Relaxed structures: CuAlO2

In CuAlO2, one Al atom in 8 was replaced by Pd, Ag or Bi. All runs used one cell of 32 atoms, in which the atoms and the lattice relaxed.

Pd substituting for Al in CuAlO2 (P63/mmc), 1 in 8, spin-polarized, relaxed in r2SCAN (VASP):
{"group": "P-3m1", "cell": {"a": 5.768, "c": 11.342}, "sites": [["Al", "1b", 0, 0, 0.5], ["Al", "3e", 0, 0.5, 0], ["Al", "3f", 0, 0.5, 0.5], ["Cu", "2d", "1/3", "2/3", 0.7492], ["Cu", "6i", 0.1708, 0.3417, 0.2516], ["O", "2d", "1/3", "2/3", 0.5843], ["O", "2d", "1/3", "2/3", 0.9132], ["O", "6i", 0.1666, 0.3332, 0.4161], ["O", "6i", 0.1801, 0.3603, 0.089], ["Pd", "1a", 0, 0, 0]]}

Pd substituting for Al in CuAlO2 (P63/mmc), 1 in 8, spin-polarized, relaxed in PBEsol (VASP):
{"group": "P-3m1", "cell": {"a": 5.772, "c": 11.314}, "sites": [["Al", "1b", 0, 0, 0.5], ["Al", "3e", 0, 0.5, 0], ["Al", "3f", 0, 0.5, 0.5], ["Cu", "2d", "1/3", "2/3", 0.7492], ["Cu", "6i", 0.1712, 0.3424, 0.2518], ["O", "2d", "1/3", "2/3", 0.5848], ["O", "2d", "1/3", "2/3", 0.9129], ["O", "6i", 0.1666, 0.3332, 0.4156], ["O", "6i", 0.1794, 0.3588, 0.0895], ["Pd", "1a", 0, 0, 0]]}

Ag substituting for Al in CuAlO2 (P63/mmc), 1 in 8, spin-polarized, relaxed in r2SCAN (VASP):
{"group": "P-3m1", "cell": {"a": 5.801, "c": 11.333}, "sites": [["Ag", "1a", 0, 0, 0], ["Al", "1b", 0, 0, 0.5], ["Al", "3e", 0, 0.5, 0], ["Al", "3f", 0, 0.5, 0.5], ["Cu", "2d", "1/3", "2/3", 0.749], ["Cu", "6i", 0.1737, 0.3475, 0.252], ["O", "2d", "1/3", "2/3", 0.584], ["O", "2d", "1/3", "2/3", 0.9126], ["O", "6i", 0.1666, 0.3331, 0.4164], ["O", "6i", 0.184, 0.368, 0.0904]]}

Ag substituting for Al in CuAlO2 (P63/mmc), 1 in 8, spin-polarized, relaxed in PBEsol (VASP) (doubtful):
{"group": "P-3m1", "cell": {"a": 5.806, "c": 11.307}, "sites": [["Ag", "1a", 0, 0, 0], ["Al", "1b", 0, 0, 0.5], ["Al", "3e", 0, 0.5, 0], ["Al", "3f", 0, 0.5, 0.5], ["Cu", "2d", "1/3", "2/3", 0.7489], ["Cu", "6i", 0.1756, 0.3512, 0.2522], ["O", "2d", "1/3", "2/3", 0.5845], ["O", "2d", "1/3", "2/3", 0.9121], ["O", "6i", 0.1666, 0.3332, 0.416], ["O", "6i", 0.1837, 0.3675, 0.091]]}

Bi substituting for Al in CuAlO2 (P63/mmc), 1 in 8, relaxed in r2SCAN (VASP):
{"group": "P-3m1", "cell": {"a": 5.938, "c": 11.338}, "sites": [["Al", "1b", 0, 0, 0.5], ["Al", "3e", 0, 0.5, 0], ["Al", "3f", 0, 0.5, 0.5], ["Bi", "1a", 0, 0, 0], ["Cu", "2d", "1/3", "2/3", 0.7476], ["Cu", "6i", 0.1785, 0.357, 0.2547], ["O", "2d", "1/3", "2/3", 0.5828], ["O", "2d", "1/3", "2/3", 0.9116], ["O", "6i", 0.1667, 0.3335, 0.4183], ["O", "6i", 0.1911, 0.3821, 0.0915]]}

Bi substituting for Al in CuAlO2 (P63/mmc), 1 in 8, relaxed in PBEsol (VASP):
{"group": "P-3m1", "cell": {"a": 5.946, "c": 11.305}, "sites": [["Al", "1b", 0, 0, 0.5], ["Al", "3e", 0, 0.5, 0], ["Al", "3f", 0, 0.5, 0.5], ["Bi", "1a", 0, 0, 0], ["Cu", "2d", "1/3", "2/3", 0.7476], ["Cu", "6i", 0.1785, 0.357, 0.2548], ["O", "2d", "1/3", "2/3", 0.5833], ["O", "2d", "1/3", "2/3", 0.9113], ["O", "6i", 0.1666, 0.3333, 0.4179], ["O", "6i", 0.191, 0.3819, 0.0922]]}
